Relaxed structures: Cd3Hg2SeTe4

In Cd3Hg2SeTe4, a fraction x of the Hg atoms was replaced by Zn. Every composition used one cell of 20 atoms with 4 of these sites, and the atoms and the lattice relaxed.

Cd3Hg2SeTe4 (I-4m2), relaxed in r2SCAN (VASP):
{"group": "I-4m2", "cell": {"a": 4.597, "c": 32.211}, "sites": [["Cd", "2a", 0, 0, 0], ["Cd", "4e", 0, 0, 0.2059], ["Hg", "4e", 0, 0, 0.3968], ["Se", "2d", 0, 0.5, 0.75], ["Te", "4f", 0, 0.5, 0.1549], ["Te", "4f", 0, 0.5, 0.5514]]}

Cd3Hg2SeTe4 (I-4m2), relaxed in PBEsol (SIESTA):
{"group": "I-4m2", "cell": {"a": 4.532, "c": 31.726}, "sites": [["Cd", "2a", 0, 0, 0], ["Cd", "4e", 0, 0, 0.2065], ["Hg", "4e", 0, 0, 0.3966], ["Se", "2c", 0, 0.5, 0.25], ["Te", "4f", 0, 0.5, 0.0518], ["Te", "4f", 0, 0.5, 0.6549]]}

Cd6ZnHg3Se2Te8 (C2), relaxed in PBE (VASP) (doubtful: it relaxed to a cell whose proportions differ from the given one's by over 8%):
{"group": "C2", "cell": {"a": 6.514, "b": 32.378, "c": 6.515, "beta": 90.03}, "sites": [["Cd", "2a", 0, 0.2061, 0], ["Cd", "2a", 0, 0.7968, 0], ["Cd", "2a", 0, 0.9975, 0], ["Cd", "2b", 0, 0.2967, 0.5], ["Cd", "2b", 0, 0.4976, 0.5], ["Cd", "2b", 0, 0.7071, 0.5], ["Hg", "2a", 0, 0.397, 0], ["Hg", "2a", 0, 0.6037, 0], ["Hg", "2b", 0, 0.1008, 0.5], ["Se", "4c", 0.2487, 0.2517, 0.7518], ["Te", "4c", 0.2376, 0.9453, 0.2625], ["Te", "4c", 0.238, 0.8486, 0.7378], ["Te", "4c", 0.247, 0.5496, 0.2467], ["Te", "4c", 0.2486, 0.1547, 0.2531], ["Zn", "2b", 0, 0.8968, 0.5]]}

Cd6ZnHg3Se2Te8 (C2), relaxed in PBEsol (SIESTA):
{"group": "C2", "cell": {"a": 6.364, "b": 31.545, "c": 6.364, "beta": 90.0}, "sites": [["Cd", "2a", 0, 0.0026, 0], ["Cd", "2a", 0, 0.2039, 0], ["Cd", "2a", 0, 0.7937, 0], ["Cd", "2b", 0, 0.2918, 0.5], ["Cd", "2b", 0, 0.5023, 0.5], ["Cd", "2b", 0, 0.7041, 0.5], ["Hg", "2a", 0, 0.3966, 0], ["Hg", "2a", 0, 0.6034, 0], ["Hg", "2b", 0, 0.8984, 0.5], ["Se", "4c", 0.2482, 0.7484, 0.2476], ["Te", "4c", 0.2391, 0.1515, 0.2614], ["Te", "4c", 0.2395, 0.055, 0.7389], ["Te", "4c", 0.2483, 0.4499, 0.7524], ["Te", "4c", 0.2498, 0.3452, 0.2533], ["Zn", "2b", 0, 0.1032, 0.5]]}

Cd3ZnHgSeTe4 (C222), relaxed in PBEsol (SIESTA):
{"group": "C222", "cell": {"a": 6.32, "b": 31.361, "c": 6.322}, "sites": [["Cd", "2a", 0, 0, 0], ["Cd", "2c", 0, 0.5, 0.5], ["Cd", "4g", 0, 0.2037, 0], ["Cd", "4h", 0, 0.2942, 0.5], ["Hg", "4g", 0, 0.3968, 0], ["Se", "4k", 0.25, 0.25, 0.7547], ["Te", "8l", 0.2397, 0.1515, 0.2642], ["Te", "8l", 0.2406, 0.0534, 0.7408], ["Zn", "4h", 0, 0.1018, 0.5]]}

Cd6Zn3HgSe2Te8 (C2), relaxed in PBE (VASP) (doubtful: it relaxed to a cell whose proportions differ from the given one's by over 8%):
{"group": "C2", "cell": {"a": 6.407, "b": 32.039, "c": 6.406, "beta": 90.0}, "sites": [["Cd", "2a", 0, 0.2048, 0], ["Cd", "2a", 0, 0.7976, 0], ["Cd", "2a", 0, 0.9978, 0], ["Cd", "2b", 0, 0.2986, 0.5], ["Cd", "2b", 0, 0.4979, 0.5], ["Cd", "2b", 0, 0.7047, 0.5], ["Hg", "2b", 0, 0.1014, 0.5], ["Se", "4c", 0.2485, 0.2515, 0.7483], ["Te", "4c", 0.2377, 0.5516, 0.2375], ["Te", "4c", 0.2377, 0.6512, 0.7623], ["Te", "4c", 0.2488, 0.9439, 0.2517], ["Te", "4c", 0.2498, 0.8519, 0.7515], ["Zn", "2a", 0, 0.3982, 0], ["Zn", "2a", 0, 0.6015, 0], ["Zn", "2b", 0, 0.8974, 0.5]]}

Cd6Zn3HgSe2Te8 (C2), relaxed in PBEsol (SIESTA):
{"group": "C2", "cell": {"a": 6.266, "b": 31.305, "c": 6.268, "beta": 90.01}, "sites": [["Cd", "2a", 0, 0.0023, 0], ["Cd", "2a", 0, 0.2034, 0], ["Cd", "2a", 0, 0.7946, 0], ["Cd", "2b", 0, 0.2947, 0.5], ["Cd", "2b", 0, 0.5019, 0.5], ["Cd", "2b", 0, 0.7017, 0.5], ["Hg", "2b", 0, 0.8983, 0.5], ["Se", "4c", 0.2481, 0.7486, 0.2521], ["Te", "4c", 0.2388, 0.3487, 0.2388], ["Te", "4c", 0.2392, 0.448, 0.7615], ["Te", "4c", 0.2492, 0.1484, 0.2478], ["Te", "4c", 0.2493, 0.0563, 0.7483], ["Zn", "2a", 0, 0.3983, 0], ["Zn", "2a", 0, 0.602, 0], ["Zn", "2b", 0, 0.1027, 0.5]]}

Cd3Zn2SeTe4 (F222), relaxed in r2SCAN (VASP):
{"group": "F222", "cell": {"a": 6.28, "b": 6.284, "c": 31.625}, "sites": [["Cd", "4a", 0, 0, 0], ["Cd", "8g", 0, 0, 0.2027], ["Se", "4d", 0.25, 0.25, 0.75], ["Te", "8h", 0.25, 0.25, 0.148], ["Te", "8h", 0.25, 0.25, 0.5549], ["Zn", "8g", 0, 0, 0.3985]]}

Cd3Zn2SeTe4 (F222), relaxed in PBE (VASP) (doubtful: it relaxed to a cell whose proportions differ from the given one's by over 8%):
{"group": "F222", "cell": {"a": 6.349, "b": 6.35, "c": 31.911}, "sites": [["Cd", "4a", 0, 0, 0], ["Cd", "8g", 0, 0, 0.2026], ["Se", "4d", 0.25, 0.25, 0.75], ["Te", "8h", 0.25, 0.25, 0.148], ["Te", "8h", 0.25, 0.25, 0.5547], ["Zn", "8g", 0, 0, 0.3986]]}

Cd3Zn2SeTe4 (started in F222), relaxed in PBEsol (SIESTA):
{"group": "I-4m2", "cell": {"a": 4.394, "c": 31.237}, "sites": [["Cd", "2a", 0, 0, 0], ["Cd", "4e", 0, 0, 0.2031], ["Se", "2c", 0, 0.5, 0.25], ["Te", "4f", 0, 0.5, 0.0549], ["Te", "4f", 0, 0.5, 0.6482], ["Zn", "4e", 0, 0, 0.3984]]}
